Relaxed structures: Pt3Sn

In Pt3Sn, every Sn atom was replaced by Ge or Cd. Each began in the structure of Pt3Sn, and the atoms and the lattice relaxed within its symmetry.

Pt3Ge (Pm-3m), unstable to distortion according to a learned potential, relaxed in SCAN (VASP):
{"group": "Pm-3m", "cell": {"a": 3.893}, "sites": [["Ge", "1a", 0, 0, 0], ["Pt", "3c", 0, 0.5, 0.5]]}

Pt3Cd (Pm-3m), relaxed in r2SCAN (VASP):
{"group": "Pm-3m", "cell": {"a": 4.012}, "sites": [["Cd", "1a", 0, 0, 0], ["Pt", "3c", 0, 0.5, 0.5]]}

Pt3Cd (Pm-3m), relaxed in SCAN (VASP):
{"group": "Pm-3m", "cell": {"a": 3.969}, "sites": [["Cd", "1a", 0, 0, 0], ["Pt", "3c", 0, 0.5, 0.5]]}

Pt3Ge (Pm-3m), held on the lattice of Pt3Sn, relaxed in r2SCAN (VASP):
{"group": "Pm-3m", "cell": {"a": 4.029}, "sites": [["Ge", "1a", 0, 0, 0], ["Pt", "3c", 0, 0.5, 0.5]]}

Pt3Ge (Pm-3m), held on the lattice of Pt3Sn, relaxed in PBEsol (VASP):
{"group": "Pm-3m", "cell": {"a": 4.006}, "sites": [["Ge", "1a", 0, 0, 0], ["Pt", "3c", 0, 0.5, 0.5]]}

Pt3Ge (Pm-3m), held on the lattice of Pt3Sn, relaxed in SCAN (VASP):
{"group": "Pm-3m", "cell": {"a": 3.982}, "sites": [["Ge", "1a", 0, 0, 0], ["Pt", "3c", 0, 0.5, 0.5]]}
